Relaxed structures: AgCu2Sn

In AgCu2Sn, every Sn atom was replaced by Ge or In. Each began in the structure of AgCu2Sn, and the atoms and the lattice relaxed within its symmetry.

AgCu2Sn (Pm), relaxed in PBE (VASP):
{"group": "Pm", "cell": {"a": 4.949, "b": 4.468, "c": 5.914, "beta": 90.48}, "sites": [["Ag", "1a", 0.847, 0, 0.7321], ["Ag", "1b", 0.6987, 0.5, 0.0001], ["Cu", "1a", 0.3154, 0, 0.4905], ["Cu", "1a", 0.8492, 0, 0.2617], ["Cu", "1b", 0.1453, 0.5, 0.2795], ["Cu", "1b", 0.1835, 0.5, 0.7363], ["Sn", "1a", 0.315, 0, 0.0144], ["Sn", "1b", 0.6459, 0.5, 0.4855]]}

AgCu2Sn (Pm), relaxed in PBE+D3(BJ) (CP2K):
{"group": "Pm", "cell": {"a": 4.929, "b": 4.411, "c": 5.803, "beta": 90.79}, "sites": [["Ag", "1a", 0.846, 0, 0.7315], ["Ag", "1b", 0.7009, 0.5, 0.9972], ["Cu", "1a", 0.3113, 0, 0.4939], ["Cu", "1a", 0.8513, 0, 0.2572], ["Cu", "1b", 0.1442, 0.5, 0.2807], ["Cu", "1b", 0.1838, 0.5, 0.7415], ["Sn", "1a", 0.3193, 0, 0.014], ["Sn", "1b", 0.6432, 0.5, 0.484]]}

AgCu2Ge (Pm), relaxed in PBE (VASP):
{"group": "Pm", "cell": {"a": 4.724, "b": 4.341, "c": 5.75, "beta": 91.41}, "sites": [["Ag", "1a", 0.8444, 0, 0.2678], ["Ag", "1b", 0.6708, 0.5, 0.9896], ["Cu", "1a", 0.3419, 0, 0.5225], ["Cu", "1a", 0.8437, 0, 0.7359], ["Cu", "1b", 0.1542, 0.5, 0.7285], ["Cu", "1b", 0.1978, 0.5, 0.2569], ["Ge", "1a", 0.2933, 0, 0.9854], ["Ge", "1b", 0.6539, 0.5, 0.5133]]}

AgCu2In (Pm), relaxed in PBE (VASP):
{"group": "Pm", "cell": {"a": 4.935, "b": 4.49, "c": 5.804, "beta": 91.47}, "sites": [["Ag", "1a", 0.8421, 0, 0.7365], ["Ag", "1b", 0.6954, 0.5, 0.9981], ["Cu", "1a", 0.3095, 0, 0.4997], ["Cu", "1a", 0.8526, 0, 0.258], ["Cu", "1b", 0.1476, 0.5, 0.274], ["Cu", "1b", 0.1806, 0.5, 0.7332], ["In", "1a", 0.325, 0, 0.0165], ["In", "1b", 0.6473, 0.5, 0.4841]]}

AgCu2In (Pm), relaxed in PBE+D3(BJ) (CP2K):
{"group": "Pm", "cell": {"a": 4.8, "b": 4.44, "c": 5.738, "beta": 90.88}, "sites": [["Ag", "1a", 0.8378, 0, 0.7397], ["Ag", "1b", 0.6914, 0.5, 0.0023], ["Cu", "1a", 0.3116, 0, 0.4954], ["Cu", "1a", 0.8452, 0, 0.258], ["Cu", "1b", 0.1567, 0.5, 0.2695], ["Cu", "1b", 0.1805, 0.5, 0.7323], ["In", "1a", 0.3214, 0, 0.0139], ["In", "1b", 0.6553, 0.5, 0.4889]]}

AgCu2Ge (Pm), held on the lattice of AgCu2Sn, relaxed in r2SCAN (VASP):
{"group": "Pm", "cell": {"a": 4.866, "b": 4.402, "c": 5.896, "beta": 90.51}, "sites": [["Ag", "1a", 0.8572, 0, 0.7256], ["Ag", "1b", 0.6715, 0.5, 0.0099], ["Cu", "1a", 0.3518, 0, 0.4605], ["Cu", "1a", 0.8493, 0, 0.2705], ["Cu", "1b", 0.1422, 0.5, 0.2863], ["Cu", "1b", 0.2102, 0.5, 0.7411], ["Ge", "1a", 0.2758, 0, 0.0223], ["Ge", "1b", 0.642, 0.5, 0.4837]]}

AgCu2Ge (Pm), held on the lattice of AgCu2Sn, relaxed in PBE (VASP):
{"group": "Pm", "cell": {"a": 4.948, "b": 4.469, "c": 5.915, "beta": 90.5}, "sites": [["Ag", "1a", 0.8548, 0, 0.7276], ["Ag", "1b", 0.6743, 0.5, 0.0074], ["Cu", "1a", 0.3453, 0, 0.4707], ["Cu", "1a", 0.8471, 0, 0.2665], ["Cu", "1b", 0.1456, 0.5, 0.2806], ["Cu", "1b", 0.2054, 0.5, 0.7422], ["Ge", "1a", 0.2858, 0, 0.0217], ["Ge", "1b", 0.6417, 0.5, 0.4834]]}

AgCu2Ge (Pm), held on the lattice of AgCu2Sn, relaxed in PBE+D3(BJ) (CP2K):
{"group": "Pm", "cell": {"a": 4.924, "b": 4.411, "c": 5.808, "beta": 90.76}, "sites": [["Ag", "1a", 0.8527, 0, 0.7305], ["Ag", "1b", 0.6768, 0.5, 0.0045], ["Cu", "1a", 0.3408, 0, 0.4795], ["Cu", "1a", 0.8458, 0, 0.2677], ["Cu", "1b", 0.1489, 0.5, 0.2697], ["Cu", "1b", 0.2027, 0.5, 0.7435], ["Ge", "1a", 0.2914, 0, 0.0211], ["Ge", "1b", 0.6408, 0.5, 0.4834]]}
